Relaxed structures: CdZnSnO4

The amount of Cl in CdZnSnO4 was varied, by putting it in place of one O atom (5-fold site) in cells of 28 and 14 atoms. In each cell the atoms and the lattice relaxed.

CdZnSnO4 (Pmma), relaxed in WC (SIESTA):
{"group": "Pmma", "cell": {"a": 6.136, "b": 3.292, "c": 8.949}, "sites": [["Cd", "2d", 0, 0.5, 0.5], ["O", "2e", 0.25, 0, 0.4539], ["O", "2e", 0.25, 0, 0.9933], ["O", "4j", 0.0233, 0.5, 0.2391], ["Sn", "2e", 0.25, 0, 0.2172], ["Zn", "2f", 0.25, 0.5, 0.8843]]}

Cl substituting for O (5-fold site) in CdZnSnO4 (Pmma), 6.25% Cl, relaxed in r2SCAN (VASP) (doubtful: the result may have an error that comes from the set-up or the analysis):
{"group": "Cmm2", "cell": {"a": 6.605, "b": 12.749, "c": 8.909}, "sites": [["Cd", "8f", 0.2329, 0.1329, 0.4912], ["Cl", "2b", 0, 0.5, 0.5821], ["O", "2a", 0, 0, 0.448], ["O", "2a", 0, 0, 0.989], ["O", "2b", 0, 0.5, 0.965], ["O", "4e", 0, 0.2556, 0.0115], ["O", "4e", 0, 0.2571, 0.5458], ["O", "8f", 0.239, 0.144, 0.7652], ["O", "8f", 0.2455, 0.3923, 0.2345], ["Sn", "2a", 0, 0, 0.2113], ["Sn", "2b", 0, 0.5, 0.1844], ["Sn", "4e", 0, 0.2551, 0.7868], ["Zn", "4c", 0.25, 0.25, 0.1204], ["Zn", "4d", 0.2397, 0, 0.8638]]}

Cl substituting for O (5-fold site) in CdZnSnO4 (Pmma), 6.25% Cl, relaxed in PBEsol (VASP) (doubtful: the result may have an error that comes from the set-up or the analysis):
{"group": "Cmm2", "cell": {"a": 6.616, "b": 12.704, "c": 8.883}, "sites": [["Cd", "8f", 0.233, 0.1327, 0.4916], ["Cl", "2b", 0, 0.5, 0.5816], ["O", "2a", 0, 0, 0.449], ["O", "2a", 0, 0, 0.9882], ["O", "2b", 0, 0.5, 0.9651], ["O", "4e", 0, 0.2556, 0.0121], ["O", "4e", 0, 0.2572, 0.5443], ["O", "8f", 0.239, 0.1433, 0.764], ["O", "8f", 0.2452, 0.3916, 0.2356], ["Sn", "2a", 0, 0, 0.2116], ["Sn", "2b", 0, 0.5, 0.1857], ["Sn", "4e", 0, 0.2553, 0.7862], ["Zn", "4c", 0.25, 0.25, 0.1199], ["Zn", "4d", 0.2403, 0, 0.8644]]}

Cl substituting for O (5-fold site) in CdZnSnO4 (Pmma), 6.25% Cl, relaxed in WC (SIESTA) (doubtful: the result may have an error that comes from the set-up or the analysis):
{"group": "Cmm2", "cell": {"a": 6.686, "b": 12.672, "c": 8.817}, "sites": [["Cd", "8f", 0.2322, 0.1321, 0.4931], ["Cl", "2b", 0, 0.5, 0.5883], ["O", "2a", 0, 0, 0.454], ["O", "2a", 0, 0, 0.9846], ["O", "2b", 0, 0.5, 0.9618], ["O", "4e", 0, 0.2583, 0.5396], ["O", "4e", 0, 0.2591, 0.0147], ["O", "8f", 0.237, 0.1428, 0.7611], ["O", "8f", 0.248, 0.3903, 0.2373], ["Sn", "2a", 0, 0, 0.2121], ["Sn", "2b", 0, 0.5, 0.1874], ["Sn", "4e", 0, 0.2571, 0.785], ["Zn", "4c", 0.25, 0.25, 0.12], ["Zn", "4d", 0.2407, 0, 0.8637]]}

Cl substituting for O (5-fold site) in CdZnSnO4 (Pmma), 12.5% Cl, relaxed in r2SCAN (VASP) (doubtful: the result may have an error that comes from the set-up or the analysis):
14
Lattice="0 0 3.3586 0 6.5456 0 -8.8218 0 0" pbc="T T T"
O -8.696 0.234 0
O -4.048 0.234 0
Sn -1.883 0.234 0
Sn -7.185 3.507 0
Cl -3.701 3.507 0
O -0.329 3.507 0
Zn -7.767 0.234 1.679
O -2.078 1.568 1.679
Cd -4.572 1.681 1.679
O -6.767 2.108 1.679
Zn -1.31 3.507 1.679
O -6.767 4.905 1.679
Cd -4.572 5.333 1.679
O -2.078 5.446 1.679

Cl substituting for O (5-fold site) in CdZnSnO4 (Pmma), 12.5% Cl, relaxed in PBEsol (VASP) (doubtful: the result may have an error that comes from the set-up or the analysis):
14
Lattice="0 0 3.3602 0 6.5285 0 -8.7829 0 0" pbc="T T T"
O -8.647 0.233 0
O -4.04 0.233 0
Sn -1.877 0.233 0
Sn -7.147 3.497 0
Cl -3.696 3.497 0
O -0.336 3.497 0
Zn -7.722 0.233 1.68
O -2.081 1.573 1.68
Cd -4.545 1.679 1.68
O -6.727 2.098 1.68
Zn -1.309 3.497 1.68
O -6.727 4.897 1.68
Cd -4.545 5.316 1.68
O -2.081 5.422 1.68

Cl substituting for O (5-fold site) in CdZnSnO4 (Pmma), 12.5% Cl, relaxed in WC (SIESTA) (doubtful: the result may have an error that comes from the set-up or the analysis):
14
Lattice="0 0 3.3962 0 6.5308 0 -8.6931 0 0" pbc="T T T"
O -8.528 0.233 0
O -4.041 0.233 0
Sn -1.863 0.233 0
Sn -7.057 3.499 0
Cl -3.626 3.499 0
O -0.365 3.499 0
Zn -7.625 0.233 1.698
O -2.091 1.579 1.698
Cd -4.48 1.679 1.698
O -6.647 2.083 1.698
Zn -1.31 3.499 1.698
O -6.647 4.914 1.698
Cd -4.48 5.318 1.698
O -2.091 5.418 1.698
